Relaxed structures: ZrC

In ZrC, a fraction x of the Zr atoms was replaced by Hf. Every composition used one cell of 8 atoms with 4 of these sites, and the atoms and the lattice relaxed.

HfZr3C4 (Pm-3m), relaxed in PBE (GPAW):
{"group": "Pm-3m", "cell": {"a": 4.69}, "sites": [["C", "1b", 0.5, 0.5, 0.5], ["C", "3d", 0, 0, 0.5], ["Hf", "1a", 0, 0, 0], ["Zr", "3c", 0, 0.5, 0.5]]}

Hf3ZrC4 (Pm-3m), relaxed in PBE (GPAW):
{"group": "Pm-3m", "cell": {"a": 4.669}, "sites": [["C", "1a", 0, 0, 0], ["C", "3c", 0, 0.5, 0.5], ["Hf", "3d", 0, 0, 0.5], ["Zr", "1b", 0.5, 0.5, 0.5]]}
